K2CuAuF6 (I4/mmm)

K2CuAuF6 was built from K2CuAuCl6 (I4/mmm) by replacing Cl by F.

How was it computed?
r2SCAN: meta-GGA DFT (VASP), gave the structure
PBEsol: plane-wave DFT (VASP), relaxed for itself
PET-MAD-S 1.6: machine-learned potential, relaxed for itself

Computing times, on virtual CPUs of a shared Intel Xeon server
Method | k-points | One run
r2SCAN (VASP) | 7×7×7 | not given
PBEsol (VASP) | 7×7×7 | not given
rSCAN (GPAW) | 7×7×7 | 5.6 min on 8 CPUs
PET-MAD-S 1.6 | n/a | under 1 s on 1 CPU
PBEsol+DMFT (w2dynamics) | 8×8×8 | not given
One run is the wall time to compute the 10-atom cell from scratch, at fixed geometry with those k-points, plus any analysis of its bands, orbitals and charges, which differs between methods. DMFT's k-points and times are for primitive cells, which can have fewer atoms, and one run covers its bands and all the iterations of its loop.

Optical values are for the mean permittivity over polarisations, from direct transitions, broadened by 0.1 eV or more, and lack excitons, local fields and phonons. They have a k-mesh of their own (10×10×10), which can leave them a few per cent off. Free electrons have Gaussian fillings of 0.2 eV here, and an assumed damping of 0.1 eV. In tests on known metals, the reflectance of orange or red light was typically 5 points off, but up to 30 in coloured ones such as copper and gold. A good reflector's index mostly follows from the damping, and can be several times off. In tests on known crystals, the index and extinction at 193 nm were typically 0.1 off, and at times 0.6. A review of the runs doubts the reflectance at 589 nm, as the result may have an error that comes from the set-up or the analysis.

Where are the atoms?
The crystal is tetragonal (I4/mmm). Its primitive cell in JSON:
{"lattice_angstrom": [[-2.9215, 2.9215, 4.4574], [2.9215, -2.9215, 4.4574], [2.9215, 2.9215, -4.4574]], "species": ["F", "F", "F", "F", "F", "F", "K", "K", "Cu", "Au"], "fractional": [[0.2122, 0.2122, 0.0], [0.7878, 0.7878, 0.0], [0.2466, 0.2466, 0.4932], [0.7534, 0.7534, 0.5068], [0.2466, 0.7534, 0.0], [0.7534, 0.2466, 0.0], [0.75, 0.25, 0.5], [0.25, 0.75, 0.5], [0.0, 0.0, 0.0], [0.5, 0.5, 0.0]]}

What does the calculation predict?
Property | r2SCAN | PBEsol | PET-MAD-S 1.6
Formation energy (eV/atom) | −2.082 | −1.868 | −2.094
Volume per atom (Å³) | 15.22 | 15.22 | 15.47
Reflectance at 589 nm (%) | 23.0 | 26.5 | n/a
Refractive index at 589 nm | 0.72 | 0.72 | n/a
Extinction coefficient at 193 nm | 0.28 | 0.32 | n/a

It has no band gap in r2SCAN, and the states at the Fermi level are mainly Cu d, F p and Au d. Dynamical mean-field theory (PBEsol+DMFT in w2dynamics; U = 9.4 eV and J = 0.98 eV on Cu d; a static U of 12 eV on F p) describes the paramagnet at 600 K. Such results depend on U and J, and some true Mott insulators stay metals. The paramagnet is a Fermi liquid. It has a mass enhancement of 5.4 and unscreened d moments of up to 0.8 μB.

What is known of its stability?
At 0 K, PET-MAD-S 1.6 finds it unstable, with imaginary vibration at the zone centre (down to 61i cm⁻¹).